Relaxed structures: CoSn2

In CoSn2, one Co atom in 8 was replaced by Ti, Cr or Bi. All runs used one cell of 24 atoms, in which the atoms and the lattice relaxed.

CoSn2 (I4/mcm), relaxed in SG4 (VASP):
{"group": "I4/mcm", "cell": {"a": 6.272, "c": 5.399}, "sites": [["Co", "4a", 0, 0, 0.25], ["Sn", "8h", 0.1662, 0.3338, 0]]}

Ti substituting for Co in CoSn2 (I4/mcm), 1 in 8, relaxed in r2SCAN (our DFT code):
{"group": "I422", "cell": {"a": 9.054, "c": 10.858}, "sites": [["Co", "2b", 0, 0, 0.5], ["Co", "4c", 0, 0.5, 0], ["Co", "4d", 0, 0.5, 0.25], ["Co", "4e", 0, 0, 0.2361], ["Sn", "16k", 0.0823, 0.2472, 0.373], ["Sn", "16k", 0.0864, 0.2616, 0.8732], ["Ti", "2a", 0, 0, 0]]}

Ti substituting for Co in CoSn2 (I4/mcm), 1 in 8, relaxed in PBEsol (our DFT code):
{"group": "I422", "cell": {"a": 9.005, "c": 10.786}, "sites": [["Co", "2b", 0, 0, 0.5], ["Co", "4c", 0, 0.5, 0], ["Co", "4d", 0, 0.5, 0.25], ["Co", "4e", 0, 0, 0.2371], ["Sn", "16k", 0.0832, 0.2475, 0.3733], ["Sn", "16k", 0.0864, 0.2608, 0.8734], ["Ti", "2a", 0, 0, 0]]}

Ti substituting for Co in CoSn2 (I4/mcm), 1 in 8, relaxed in HSE06 (our DFT code):
{"group": "I422", "cell": {"a": 9.011, "c": 10.781}, "sites": [["Co", "2b", 0, 0, 0.5], ["Co", "4c", 0, 0.5, 0], ["Co", "4d", 0, 0.5, 0.25], ["Co", "4e", 0, 0, 0.2343], ["Sn", "16k", 0.0816, 0.2472, 0.3729], ["Sn", "16k", 0.0858, 0.2619, 0.8734], ["Ti", "2a", 0, 0, 0]]}

Cr substituting for Co in CoSn2 (I4/mcm), 1 in 8, spin-polarized, relaxed in r2SCAN (our DFT code) (doubtful):
{"group": "I422", "cell": {"a": 9.019, "c": 10.933}, "sites": [["Co", "2b", 0, 0, 0.5], ["Co", "4c", 0, 0.5, 0], ["Co", "4d", 0, 0.5, 0.25], ["Co", "4e", 0, 0, 0.2447], ["Cr", "2a", 0, 0, 0], ["Sn", "16k", 0.0836, 0.2586, 0.873], ["Sn", "16k", 0.0837, 0.2492, 0.3746]]}

Cr substituting for Co in CoSn2 (I4/mcm), 1 in 8, spin-polarized, relaxed in PBEsol (our DFT code):
{"group": "I422", "cell": {"a": 8.941, "c": 10.788}, "sites": [["Co", "2b", 0, 0, 0.5], ["Co", "4c", 0, 0.5, 0], ["Co", "4d", 0, 0.5, 0.25], ["Co", "4e", 0, 0, 0.2451], ["Cr", "2a", 0, 0, 0], ["Sn", "16k", 0.0833, 0.2489, 0.374], ["Sn", "16k", 0.085, 0.255, 0.8746]]}

Cr substituting for Co in CoSn2 (I4/mcm), 1 in 8, spin-polarized, relaxed in HSE06 (our DFT code) (doubtful):
{"group": "I422", "cell": {"a": 9.15, "c": 11.111}, "sites": [["Co", "2b", 0, 0, 0.5], ["Co", "4c", 0, 0.5, 0], ["Co", "4d", 0, 0.5, 0.25], ["Co", "4e", 0, 0, 0.26], ["Cr", "2a", 0, 0, 0], ["Sn", "16k", 0.0837, 0.2573, 0.8684], ["Sn", "16k", 0.086, 0.2568, 0.3762]]}

Bi substituting for Co in CoSn2 (I4/mcm), 1 in 8, relaxed in r2SCAN (our DFT code):
{"group": "I422", "cell": {"a": 9.115, "c": 11.329}, "sites": [["Bi", "2a", 0, 0, 0], ["Co", "2b", 0, 0, 0.5], ["Co", "4c", 0, 0.5, 0], ["Co", "4d", 0, 0.5, 0.25], ["Co", "4e", 0, 0, 0.2605], ["Sn", "16k", 0.0861, 0.2715, 0.8617], ["Sn", "16k", 0.0861, 0.2476, 0.3783]]}

Bi substituting for Co in CoSn2 (I4/mcm), 1 in 8, relaxed in PBEsol (our DFT code):
{"group": "I422", "cell": {"a": 9.072, "c": 11.229}, "sites": [["Bi", "2a", 0, 0, 0], ["Co", "2b", 0, 0, 0.5], ["Co", "4c", 0, 0.5, 0], ["Co", "4d", 0, 0.5, 0.25], ["Co", "4e", 0, 0, 0.2591], ["Sn", "16k", 0.0863, 0.2709, 0.8627], ["Sn", "16k", 0.0864, 0.2478, 0.378]]}

Bi substituting for Co in CoSn2 (I4/mcm), 1 in 8, relaxed in SG4 (VASP):
{"group": "I422", "cell": {"a": 9.063, "c": 11.185}, "sites": [["Bi", "2a", 0, 0, 0], ["Co", "2b", 0, 0, 0.5], ["Co", "4c", 0, 0.5, 0], ["Co", "4d", 0, 0.5, 0.25], ["Co", "4e", 0, 0, 0.258], ["Sn", "16k", 0.0862, 0.2481, 0.3777], ["Sn", "16k", 0.0867, 0.2706, 0.863]]}

Bi substituting for Co in CoSn2 (I4/mcm), 1 in 8, relaxed in HSE06 (our DFT code):
{"group": "I422", "cell": {"a": 9.075, "c": 11.223}, "sites": [["Bi", "2a", 0, 0, 0], ["Co", "2b", 0, 0, 0.5], ["Co", "4c", 0, 0.5, 0], ["Co", "4d", 0, 0.5, 0.25], ["Co", "4e", 0, 0, 0.2605], ["Sn", "16k", 0.0853, 0.2722, 0.8626], ["Sn", "16k", 0.0858, 0.2469, 0.3778]]}
